Relaxed structures: PtAl

In PtAl, one Pt atom in 32 was replaced by Cr or Ta. All runs used one cell of 64 atoms, in which the atoms and the lattice relaxed.

Cr substituting for Pt in PtAl (P213), 1 in 32, spin-polarized, relaxed in r2SCAN:
{"group": "R3", "cell": {"a": 13.797, "c": 16.945}, "sites": [["Al", "3a", 0, 0, 0.2065], ["Al", "3a", 0, 0, 0.7023], ["Al", "9b", 0.0003, 0.5014, 0.2032], ["Al", "9b", 0.0019, 0.4999, 0.703], ["Al", "9b", 0.0186, 0.6343, 0.4319], ["Al", "9b", 0.0208, 0.6363, 0.9322], ["Al", "9b", 0.0211, 0.1351, 0.4326], ["Al", "9b", 0.0212, 0.139, 0.9283], ["Al", "9b", 0.0308, 0.2182, 0.7652], ["Al", "9b", 0.0319, 0.2186, 0.2658], ["Al", "9b", 0.1828, 0.4626, 0.7683], ["Al", "9b", 0.1881, 0.4689, 0.2659], ["Cr", "3a", 0, 0, 0.0517], ["Pt", "3a", 0, 0, 0.5476], ["Pt", "9b", 0.0004, 0.5014, 0.0475], ["Pt", "9b", 0.05, 0.3513, 0.6507], ["Pt", "9b", 0.0518, 0.8578, 0.1484], ["Pt", "9b", 0.0521, 0.3556, 0.1515], ["Pt", "9b", 0.0522, 0.8518, 0.6508], ["Pt", "9b", 0.136, 0.1157, 0.8161], ["Pt", "9b", 0.1361, 0.1158, 0.3181], ["Pt", "9b", 0.1462, 0.7001, 0.1509], ["Pt", "9b", 0.1557, 0.6994, 0.6522], ["Pt", "9b", 0.1655, 0.832, 0.8814]]}

Cr substituting for Pt in PtAl (P213), 1 in 32, spin-polarized, relaxed in PBEsol:
{"group": "R3", "cell": {"a": 13.768, "c": 16.902}, "sites": [["Al", "3a", 0, 0, 0.2061], ["Al", "3a", 0, 0, 0.7023], ["Al", "9b", 0.0002, 0.5014, 0.2032], ["Al", "9b", 0.0016, 0.4995, 0.7029], ["Al", "9b", 0.0187, 0.6342, 0.432], ["Al", "9b", 0.0208, 0.6364, 0.9322], ["Al", "9b", 0.021, 0.1379, 0.9291], ["Al", "9b", 0.0212, 0.1352, 0.4325], ["Al", "9b", 0.0307, 0.2182, 0.7653], ["Al", "9b", 0.032, 0.2187, 0.2657], ["Al", "9b", 0.1831, 0.4632, 0.768], ["Al", "9b", 0.1881, 0.4689, 0.2659], ["Cr", "3a", 0, 0, 0.0524], ["Pt", "3a", 0, 0, 0.5478], ["Pt", "9b", 0.0001, 0.5011, 0.5484], ["Pt", "9b", 0.0004, 0.5014, 0.0479], ["Pt", "9b", 0.0499, 0.3509, 0.6505], ["Pt", "9b", 0.0515, 0.8573, 0.148], ["Pt", "9b", 0.0518, 0.3551, 0.1513], ["Pt", "9b", 0.052, 0.8514, 0.6507], ["Pt", "9b", 0.1356, 0.1159, 0.8161], ["Pt", "9b", 0.1359, 0.1159, 0.3179], ["Pt", "9b", 0.1467, 0.7004, 0.1507], ["Pt", "9b", 0.1557, 0.6995, 0.6523]]}

Cr substituting for Pt in PtAl (P213), 1 in 32, spin-polarized, relaxed in r2SCAN+rVV10:
{"group": "R3", "cell": {"a": 13.762, "c": 16.901}, "sites": [["Al", "3a", 0, 0, 0.2063], ["Al", "3a", 0, 0, 0.7023], ["Al", "9b", 0.0003, 0.5014, 0.2032], ["Al", "9b", 0.0018, 0.4999, 0.703], ["Al", "9b", 0.0186, 0.6343, 0.4319], ["Al", "9b", 0.0207, 0.6363, 0.9322], ["Al", "9b", 0.0211, 0.1351, 0.4326], ["Al", "9b", 0.0211, 0.1388, 0.9284], ["Al", "9b", 0.0308, 0.2182, 0.7652], ["Al", "9b", 0.032, 0.2186, 0.2658], ["Al", "9b", 0.1829, 0.4628, 0.7682], ["Al", "9b", 0.188, 0.4688, 0.2659], ["Cr", "3a", 0, 0, 0.0517], ["Pt", "3a", 0, 0, 0.5477], ["Pt", "9b", 0.0004, 0.5014, 0.0476], ["Pt", "9b", 0.05, 0.3513, 0.6507], ["Pt", "9b", 0.0517, 0.8575, 0.1484], ["Pt", "9b", 0.0521, 0.3554, 0.1515], ["Pt", "9b", 0.0521, 0.8518, 0.6508], ["Pt", "9b", 0.1359, 0.1157, 0.8161], ["Pt", "9b", 0.1361, 0.1158, 0.3181], ["Pt", "9b", 0.1464, 0.7001, 0.1509], ["Pt", "9b", 0.1554, 0.6993, 0.6521], ["Pt", "9b", 0.1655, 0.8321, 0.8815]]}

Cr substituting for Pt in PtAl (P213), 1 in 32, spin-polarized, relaxed in HSE06:
{"group": "R3", "cell": {"a": 13.782, "c": 16.921}, "sites": [["Al", "3a", 0, 0, 0.2062], ["Al", "3a", 0, 0, 0.7026], ["Al", "9b", 0.0006, 0.5015, 0.2034], ["Al", "9b", 0.0019, 0.4999, 0.7032], ["Al", "9b", 0.0188, 0.6346, 0.4319], ["Al", "9b", 0.0209, 0.636, 0.9321], ["Al", "9b", 0.0212, 0.1352, 0.4325], ["Al", "9b", 0.0214, 0.1397, 0.928], ["Al", "9b", 0.0307, 0.2182, 0.765], ["Al", "9b", 0.0316, 0.2185, 0.2658], ["Al", "9b", 0.1833, 0.4629, 0.7684], ["Al", "9b", 0.1881, 0.469, 0.2658], ["Cr", "3a", 0, 0, 0.0512], ["Pt", "3a", 0, 0, 0.5488], ["Pt", "9b", 0.0004, 0.5012, 0.0487], ["Pt", "9b", 0.0495, 0.35, 0.6505], ["Pt", "9b", 0.0511, 0.8561, 0.1483], ["Pt", "9b", 0.0513, 0.8504, 0.6505], ["Pt", "9b", 0.0513, 0.354, 0.1512], ["Pt", "9b", 0.1352, 0.1165, 0.3177], ["Pt", "9b", 0.1354, 0.1164, 0.816], ["Pt", "9b", 0.1478, 0.7007, 0.1506], ["Pt", "9b", 0.1564, 0.7001, 0.6516], ["Pt", "9b", 0.1655, 0.8318, 0.8825]]}

Ta substituting for Pt in PtAl (P213), 1 in 32, relaxed in r2SCAN:
{"group": "R3", "cell": {"a": 13.805, "c": 17.04}, "sites": [["Al", "3a", 0, 0, 0.2117], ["Al", "3a", 0, 0, 0.6999], ["Al", "9b", 0.0029, 0.4989, 0.7029], ["Al", "9b", 0.0177, 0.6345, 0.4322], ["Al", "9b", 0.0203, 0.1347, 0.9244], ["Al", "9b", 0.0207, 0.6366, 0.9323], ["Al", "9b", 0.0222, 0.1354, 0.4329], ["Al", "9b", 0.0301, 0.2174, 0.7638], ["Al", "9b", 0.0318, 0.2191, 0.2662], ["Al", "9b", 0.1641, 0.8305, 0.5364], ["Al", "9b", 0.1776, 0.4545, 0.771], ["Al", "9b", 0.1882, 0.469, 0.266], ["Pt", "3a", 0, 0, 0.5465], ["Pt", "9b", 0.0006, 0.502, 0.0471], ["Pt", "9b", 0.0028, 0.5041, 0.5488], ["Pt", "9b", 0.0507, 0.3514, 0.65], ["Pt", "9b", 0.0523, 0.3583, 0.152], ["Pt", "9b", 0.0525, 0.8508, 0.65], ["Pt", "9b", 0.0545, 0.8613, 0.1474], ["Pt", "9b", 0.1365, 0.116, 0.8131], ["Pt", "9b", 0.1383, 0.1162, 0.3195], ["Pt", "9b", 0.1459, 0.7013, 0.151], ["Pt", "9b", 0.1594, 0.7012, 0.6551], ["Ta", "3a", 0, 0, 0.056]]}

Ta substituting for Pt in PtAl (P213), 1 in 32, relaxed in PBEsol:
{"group": "R3", "cell": {"a": 13.776, "c": 16.996}, "sites": [["Al", "3a", 0, 0, 0.211], ["Al", "3a", 0, 0, 0.7002], ["Al", "9b", 0.0027, 0.4987, 0.7029], ["Al", "9b", 0.0179, 0.6345, 0.4322], ["Al", "9b", 0.0203, 0.1347, 0.925], ["Al", "9b", 0.0209, 0.6366, 0.9322], ["Al", "9b", 0.0221, 0.1354, 0.4329], ["Al", "9b", 0.0303, 0.2176, 0.764], ["Al", "9b", 0.0318, 0.219, 0.2662], ["Al", "9b", 0.164, 0.8304, 0.5363], ["Al", "9b", 0.1782, 0.4559, 0.7708], ["Al", "9b", 0.1881, 0.469, 0.266], ["Pt", "3a", 0, 0, 0.547], ["Pt", "9b", 0.0005, 0.5018, 0.0476], ["Pt", "9b", 0.0026, 0.5036, 0.549], ["Pt", "9b", 0.0507, 0.3509, 0.6499], ["Pt", "9b", 0.0519, 0.3576, 0.1519], ["Pt", "9b", 0.0521, 0.8503, 0.6499], ["Pt", "9b", 0.0537, 0.8597, 0.1474], ["Pt", "9b", 0.1362, 0.1163, 0.8131], ["Pt", "9b", 0.1379, 0.1165, 0.3193], ["Pt", "9b", 0.1467, 0.7016, 0.1508], ["Pt", "9b", 0.159, 0.7012, 0.6547], ["Ta", "3a", 0, 0, 0.0555]]}

Ta substituting for Pt in PtAl (P213), 1 in 32, relaxed in r2SCAN+rVV10:
{"group": "R3", "cell": {"a": 13.768, "c": 16.995}, "sites": [["Al", "3a", 0, 0, 0.2114], ["Al", "3a", 0, 0, 0.6999], ["Al", "9b", 0.0029, 0.4989, 0.7029], ["Al", "9b", 0.0177, 0.6345, 0.4322], ["Al", "9b", 0.0202, 0.1345, 0.9245], ["Al", "9b", 0.0207, 0.6366, 0.9323], ["Al", "9b", 0.0221, 0.1353, 0.4329], ["Al", "9b", 0.0301, 0.2175, 0.7638], ["Al", "9b", 0.0319, 0.2191, 0.2662], ["Al", "9b", 0.1641, 0.8305, 0.5363], ["Al", "9b", 0.1777, 0.4548, 0.7709], ["Al", "9b", 0.1881, 0.4689, 0.266], ["Pt", "3a", 0, 0, 0.5466], ["Pt", "9b", 0.0006, 0.5019, 0.0472], ["Pt", "9b", 0.0028, 0.5039, 0.5488], ["Pt", "9b", 0.0508, 0.3514, 0.65], ["Pt", "9b", 0.0522, 0.3581, 0.152], ["Pt", "9b", 0.0524, 0.8507, 0.65], ["Pt", "9b", 0.0543, 0.8608, 0.1475], ["Pt", "9b", 0.1364, 0.1161, 0.8131], ["Pt", "9b", 0.1382, 0.1162, 0.3194], ["Pt", "9b", 0.1462, 0.7014, 0.1509], ["Pt", "9b", 0.159, 0.7011, 0.6549], ["Ta", "3a", 0, 0, 0.0559]]}

Ta substituting for Pt in PtAl (P213), 1 in 32, relaxed in HSE06:
{"group": "R3", "cell": {"a": 13.787, "c": 17.015}, "sites": [["Al", "3a", 0, 0, 0.2107], ["Al", "3a", 0, 0, 0.7001], ["Al", "9b", 0.0026, 0.4985, 0.703], ["Al", "9b", 0.018, 0.635, 0.4322], ["Al", "9b", 0.0205, 0.1348, 0.9241], ["Al", "9b", 0.021, 0.6363, 0.9321], ["Al", "9b", 0.0224, 0.1356, 0.4329], ["Al", "9b", 0.0299, 0.2172, 0.7636], ["Al", "9b", 0.0316, 0.219, 0.2662], ["Al", "9b", 0.164, 0.8306, 0.5366], ["Al", "9b", 0.1779, 0.4547, 0.7716], ["Al", "9b", 0.1883, 0.4691, 0.2659], ["Pt", "3a", 0, 0, 0.5475], ["Pt", "9b", 0.0006, 0.5018, 0.0483], ["Pt", "9b", 0.0028, 0.5043, 0.5498], ["Pt", "9b", 0.0501, 0.35, 0.6499], ["Pt", "9b", 0.0513, 0.357, 0.1519], ["Pt", "9b", 0.0515, 0.8491, 0.6496], ["Pt", "9b", 0.054, 0.8596, 0.1468], ["Pt", "9b", 0.1359, 0.1169, 0.8128], ["Pt", "9b", 0.1373, 0.1166, 0.319], ["Pt", "9b", 0.1476, 0.7021, 0.1506], ["Pt", "9b", 0.161, 0.7022, 0.655], ["Ta", "3a", 0, 0, 0.0557]]}
